Relaxed structures: SiO2

A uniaxial stress strained SiO2 along [100]. Positive strain is tensile. The atoms and the rest of the lattice relaxed, so that the only stress is the imposed one.

SiO2 (C2221), -0.8% uniaxial strain along [100], relaxed in PBE:
{"group": "C222_1", "cell": {"a": 5.002, "b": 8.902, "c": 8.378}, "sites": [["O", "4a", 0.1738, 0.5, 0.5], ["O", "4b", 0, 0.3449, 0.25], ["O", "8c", 0.18, 0.2831, 0.9576], ["Si", "8c", 0.0763, 0.336, 0.4371]]}

SiO2 (C2221), +0.8% uniaxial strain along [100], relaxed in PBE:
{"group": "C222_1", "cell": {"a": 5.083, "b": 8.9, "c": 8.41}, "sites": [["O", "4a", 0.1579, 0.5, 0.5], ["O", "4b", 0, 0.3418, 0.25], ["O", "8c", 0.1882, 0.2811, 0.962], ["Si", "8c", 0.0683, 0.335, 0.4375]]}

SiO2 (C2221), +1.6% uniaxial strain along [100], relaxed in PBE (doubtful):
{"group": "C222_1", "cell": {"a": 5.123, "b": 8.904, "c": 8.435}, "sites": [["O", "4a", 0.1478, 0.5, 0.5], ["O", "4b", 0, 0.3403, 0.25], ["O", "8c", 0.1947, 0.2802, 0.965], ["Si", "8c", 0.0625, 0.3345, 0.4376]]}

SiO2 (C2221), +1.6% uniaxial strain along [100], other dimensions held, relaxed in PBE:
{"group": "C222_1", "cell": {"a": 5.123, "b": 8.898, "c": 8.397}, "sites": [["O", "4a", 0.1525, 0.5, 0.5], ["O", "4b", 0, 0.3404, 0.25], ["O", "8c", 0.1896, 0.2799, 0.9631], ["Si", "8c", 0.0663, 0.3344, 0.4378]]}
